Cubic V6PtPd from first principles

The starting structure is that of V3Pd (Pm-3n), with half of the Pd replaced by Pt in one ordered arrangement.

Method
Structure relaxed by PBEsol in the program VASP. Relaxed separately: the machine-learned potential MACE-MPA-0.

Computing times, on virtual CPUs of a shared server
Method | k-points | One run
PBEsol (VASP) | 8×8×8 | 2.5 min on 1 CPU
MACE-MPA-0 | n/a | under 1 s on 1 CPU
One run is the wall time to compute the 8-atom cell from scratch, at fixed geometry with those k-points, plus any analysis of its bands, orbitals and charges, which differs between methods.

The density of states is a broadened average over interpolated bands, and can be 20% or more from the value at the Fermi level itself. The k-mesh alone can make changes of about 3% in the density of states, so its trend here is hardly resolved.

Structure
The crystal is cubic (Pm-3). Its primitive cell in POSCAR format:
V6PtPd
1.0
-4.752 0 0
0 -4.752 0
0 0 4.752
V Pd Pt
6 1 1
Direct
0.7491 0 0.5
0.2509 0 0.5
0 0.5 0.2509
0 0.5 0.7491
0.5 0.7491 0
0.5 0.2509 0
0 0 0
0.5 0.5 0.5

Stability
At 0 K, PBEsol finds no imaginary vibration at the zone centre.

Properties
Property | Method and value
Formation energy (eV/atom) | PBEsol gives −0.305, MACE-MPA-0 gives −0.282
Volume per atom (Å³) | PBEsol gives 13.41, MACE-MPA-0 gives 13.85
Bulk modulus (GPa) | PBEsol gives 228, MACE-MPA-0 gives 178
Density of states at E_F (states/eV per atom) | PBEsol gives 1.40
Shear modulus (GPa) | PBEsol gives 97, MACE-MPA-0 gives 75
Highest phonon at Γ (cm⁻¹) | PBEsol gives 285, MACE-MPA-0 gives 203

It has no band gap in PBEsol, and the states at the Fermi level are mainly V d.